Relaxed structures: LaRuFeP2

In LaRuFeP2, one La atom in 5 was replaced by Zr, Lu or Hf. All runs used one cell of 25 atoms, in which the atoms and the lattice relaxed.

LaRuFeP2 (I-4m2), relaxed in vdW-DF3-opt2 (Quantum ESPRESSO):
{"group": "I-4m2", "cell": {"a": 3.923, "c": 10.8}, "sites": [["Fe", "2c", 0, 0.5, 0.25], ["La", "2a", 0, 0, 0], ["P", "4e", 0, 0, 0.3558], ["Ru", "2d", 0, 0.5, 0.75]]}

LaRuFeP2 (I-4m2), relaxed in r2SCAN+SOC (our DFT code):
{"group": "I-4m2", "cell": {"a": 3.913, "c": 11.028}, "sites": [["Fe", "2c", 0, 0.5, 0.25], ["La", "2a", 0, 0, 0], ["P", "4e", 0, 0, 0.3522], ["Ru", "2d", 0, 0.5, 0.75]]}

LaRuFeP2 (I-4m2), relaxed in HSE06 (our DFT code):
{"group": "I-4m2", "cell": {"a": 3.924, "c": 10.665}, "sites": [["Fe", "2c", 0, 0.5, 0.25], ["La", "2a", 0, 0, 0], ["P", "4e", 0, 0, 0.353], ["Ru", "2d", 0, 0.5, 0.75]]}

Zr substituting for La in LaRuFeP2 (I-4m2), 1 in 5, relaxed in r2SCAN (our DFT code):
{"group": "I-4", "cell": {"a": 8.756, "c": 10.55}, "sites": [["Fe", "2c", 0, 0.5, 0.25], ["Fe", "8g", 0.0994, 0.1987, 0.7577], ["La", "8g", 0.1003, 0.7028, 0.5004], ["P", "4e", 0, 0, 0.3497], ["P", "8g", 0.1003, 0.6982, 0.8601], ["P", "8g", 0.1041, 0.6972, 0.1416], ["Ru", "2d", 0, 0.5, 0.75], ["Ru", "8g", 0.0989, 0.1989, 0.241], ["Zr", "2a", 0, 0, 0]]}

Zr substituting for La in LaRuFeP2 (I-4m2), 1 in 5, relaxed in PBEsol (our DFT code):
{"group": "I-4", "cell": {"a": 8.796, "c": 9.855}, "sites": [["Fe", "2c", 0, 0.5, 0.25], ["Fe", "8g", 0.099, 0.1977, 0.7589], ["La", "8g", 0.0978, 0.7036, 0.5001], ["P", "4e", 0, 0, 0.3569], ["P", "8g", 0.0993, 0.6996, 0.8696], ["P", "8g", 0.1026, 0.699, 0.1319], ["Ru", "2d", 0, 0.5, 0.75], ["Ru", "8g", 0.0994, 0.1987, 0.2414], ["Zr", "2a", 0, 0, 0]]}

Zr substituting for La in LaRuFeP2 (I-4m2), 1 in 5, relaxed in r2SCAN+SOC (our DFT code):
{"group": "I-4", "cell": {"a": 8.754, "c": 10.556}, "sites": [["Fe", "2c", 0, 0.5, 0.25], ["Fe", "8g", 0.0995, 0.1988, 0.7578], ["La", "8g", 0.1003, 0.703, 0.5004], ["P", "4e", 0, 0, 0.3493], ["P", "8g", 0.1003, 0.6981, 0.86], ["P", "8g", 0.1043, 0.6971, 0.1417], ["Ru", "2d", 0, 0.5, 0.75], ["Ru", "8g", 0.0989, 0.1989, 0.2407], ["Zr", "2a", 0, 0, 0]]}

Zr substituting for La in LaRuFeP2 (I-4m2), 1 in 5, relaxed in HSE06 (our DFT code):
{"group": "I-4", "cell": {"a": 8.822, "c": 9.883}, "sites": [["Fe", "2c", 0, 0.5, 0.25], ["Fe", "8g", 0.099, 0.1976, 0.7589], ["La", "8g", 0.0985, 0.7035, 0.5002], ["P", "4e", 0, 0, 0.3554], ["P", "8g", 0.0999, 0.6991, 0.8662], ["P", "8g", 0.1023, 0.6984, 0.1349], ["Ru", "2d", 0, 0.5, 0.75], ["Ru", "8g", 0.0993, 0.1984, 0.2417], ["Zr", "2a", 0, 0, 0]]}

Lu substituting for La in LaRuFeP2 (I-4m2), 1 in 5, relaxed in r2SCAN (our DFT code):
{"group": "I-4", "cell": {"a": 8.764, "c": 10.67}, "sites": [["Fe", "2c", 0, 0.5, 0.25], ["Fe", "8g", 0.0996, 0.1996, 0.7568], ["La", "8g", 0.0988, 0.7028, 0.5005], ["Lu", "2a", 0, 0, 0], ["P", "4e", 0, 0, 0.3482], ["P", "8g", 0.1007, 0.6976, 0.8583], ["P", "8g", 0.1048, 0.6968, 0.1435], ["Ru", "2d", 0, 0.5, 0.75], ["Ru", "8g", 0.0989, 0.1993, 0.2411]]}

Lu substituting for La in LaRuFeP2 (I-4m2), 1 in 5, relaxed in PBEsol (our DFT code):
{"group": "I-4", "cell": {"a": 8.766, "c": 10.179}, "sites": [["Fe", "2c", 0, 0.5, 0.25], ["Fe", "8g", 0.0997, 0.1996, 0.7587], ["La", "8g", 0.0974, 0.7046, 0.5005], ["Lu", "2a", 0, 0, 0], ["P", "4e", 0, 0, 0.3513], ["P", "8g", 0.1008, 0.6973, 0.8648], ["P", "8g", 0.1043, 0.6967, 0.1367], ["Ru", "2d", 0, 0.5, 0.75], ["Ru", "8g", 0.0994, 0.1997, 0.2399]]}

Lu substituting for La in LaRuFeP2 (I-4m2), 1 in 5, relaxed in r2SCAN+SOC (our DFT code):
{"group": "I-4", "cell": {"a": 8.764, "c": 10.663}, "sites": [["Fe", "2c", 0, 0.5, 0.25], ["Fe", "8g", 0.0996, 0.1996, 0.7569], ["La", "8g", 0.0988, 0.7028, 0.5005], ["Lu", "2a", 0, 0, 0], ["P", "4e", 0, 0, 0.3483], ["P", "8g", 0.1007, 0.6975, 0.8584], ["P", "8g", 0.1048, 0.6968, 0.1434], ["Ru", "2d", 0, 0.5, 0.75], ["Ru", "8g", 0.0989, 0.1993, 0.241]]}

Lu substituting for La in LaRuFeP2 (I-4m2), 1 in 5, relaxed in HSE06 (our DFT code):
{"group": "I-4", "cell": {"a": 8.834, "c": 10.017}, "sites": [["Fe", "2c", 0, 0.5, 0.25], ["Fe", "8g", 0.0993, 0.1988, 0.7576], ["La", "8g", 0.098, 0.7031, 0.5002], ["Lu", "2a", 0, 0, 0], ["P", "4e", 0, 0, 0.3538], ["P", "8g", 0.1005, 0.6986, 0.863], ["P", "8g", 0.1026, 0.6981, 0.1379], ["Ru", "2d", 0, 0.5, 0.75], ["Ru", "8g", 0.0995, 0.1994, 0.2427]]}

Hf substituting for La in LaRuFeP2 (I-4m2), 1 in 5, relaxed in r2SCAN (our DFT code):
{"group": "I-4", "cell": {"a": 8.784, "c": 10.365}, "sites": [["Fe", "2c", 0, 0.5, 0.25], ["Fe", "8g", 0.0992, 0.1982, 0.7641], ["Hf", "2a", 0, 0, 0], ["La", "8g", 0.0979, 0.7066, 0.5007], ["P", "4e", 0, 0, 0.3456], ["P", "8g", 0.1013, 0.6959, 0.8636], ["P", "8g", 0.1062, 0.6943, 0.139], ["Ru", "2d", 0, 0.5, 0.75], ["Ru", "8g", 0.0989, 0.1989, 0.2351]]}

Hf substituting for La in LaRuFeP2 (I-4m2), 1 in 5, relaxed in PBEsol (our DFT code):
{"group": "I-4", "cell": {"a": 8.799, "c": 9.83}, "sites": [["Fe", "2c", 0, 0.5, 0.25], ["Fe", "8g", 0.0989, 0.1974, 0.7627], ["Hf", "2a", 0, 0, 0], ["La", "8g", 0.0974, 0.7058, 0.5003], ["P", "4e", 0, 0, 0.3542], ["P", "8g", 0.0998, 0.698, 0.8708], ["P", "8g", 0.1038, 0.6969, 0.1313], ["Ru", "2d", 0, 0.5, 0.75], ["Ru", "8g", 0.0993, 0.1985, 0.2378]]}

Hf substituting for La in LaRuFeP2 (I-4m2), 1 in 5, relaxed in vdW-DF3-opt2 (Quantum ESPRESSO):
{"group": "I-4", "cell": {"a": 8.847, "c": 9.964}, "sites": [["Fe", "2c", 0, 0.5, 0.25], ["Fe", "8g", 0.099, 0.1973, 0.7651], ["Hf", "2a", 0, 0, 0], ["La", "8g", 0.0973, 0.7072, 0.5005], ["P", "4e", 0, 0, 0.3511], ["P", "8g", 0.1001, 0.6971, 0.8702], ["P", "8g", 0.1047, 0.6955, 0.1324], ["Ru", "2d", 0, 0.5, 0.75], ["Ru", "8g", 0.0993, 0.1985, 0.2354]]}

Hf substituting for La in LaRuFeP2 (I-4m2), 1 in 5, relaxed in r2SCAN+SOC (our DFT code):
{"group": "I-4", "cell": {"a": 8.785, "c": 10.361}, "sites": [["Fe", "2c", 0, 0.5, 0.25], ["Fe", "8g", 0.0992, 0.1982, 0.7641], ["Hf", "2a", 0, 0, 0], ["La", "8g", 0.0979, 0.7065, 0.5007], ["P", "4e", 0, 0, 0.3457], ["P", "8g", 0.1013, 0.6959, 0.8636], ["P", "8g", 0.1063, 0.6943, 0.139], ["Ru", "2d", 0, 0.5, 0.75], ["Ru", "8g", 0.0988, 0.1988, 0.235]]}

Hf substituting for La in LaRuFeP2 (I-4m2), 1 in 5, relaxed in HSE06 (our DFT code):
{"group": "I-4", "cell": {"a": 8.832, "c": 9.829}, "sites": [["Fe", "2c", 0, 0.5, 0.25], ["Fe", "8g", 0.0989, 0.1971, 0.7627], ["Hf", "2a", 0, 0, 0], ["La", "8g", 0.0977, 0.7056, 0.5003], ["P", "4e", 0, 0, 0.3531], ["P", "8g", 0.1004, 0.6979, 0.8679], ["P", "8g", 0.1032, 0.6968, 0.1337], ["Ru", "2d", 0, 0.5, 0.75], ["Ru", "8g", 0.0993, 0.1983, 0.2385]]}
